Relaxed structures: FeCo2Ni

The amount of Al in FeCo2Ni was varied, by putting it in place of one Ni atom in cells of 32 and 16 atoms. In each cell the atoms and the lattice relaxed.

Al substituting for Ni in FeCo2Ni (Cmmm), 12.5% Al, spin-polarized, relaxed in PBE (VASP):
{"group": "Fmmm", "cell": {"a": 10.002, "b": 10.051, "c": 14.204}, "sites": [["Al", "4b", 0, 0, 0.5], ["Co", "32p", 0.1244, 0.1235, 0.126], ["Co", "32p", 0.1269, 0.1277, 0.3742], ["Fe", "8d", 0.25, 0, 0.25], ["Fe", "8e", 0.25, 0.25, 0], ["Fe", "8h", 0, 0.2453, 0], ["Fe", "8i", 0, 0, 0.2533], ["Ni", "4a", 0, 0, 0], ["Ni", "8c", 0, 0.25, 0.25], ["Ni", "8f", 0.25, 0.25, 0.25], ["Ni", "8g", 0.2464, 0, 0]]}

Al substituting for Ni in FeCo2Ni (Cmmm), 25% Al, spin-polarized, relaxed in PBE (VASP):
{"group": "Immm", "cell": {"a": 5.066, "b": 7.045, "c": 10.052}, "sites": [["Al", "2b", 0, 0.5, 0.5], ["Co", "16o", 0.2475, 0.2535, 0.1262], ["Fe", "2a", 0, 0, 0], ["Fe", "2c", 0, 0, 0.5], ["Fe", "4i", 0, 0, 0.2474], ["Ni", "2d", 0, 0.5, 0], ["Ni", "4j", 0, 0.5, 0.2476]]}
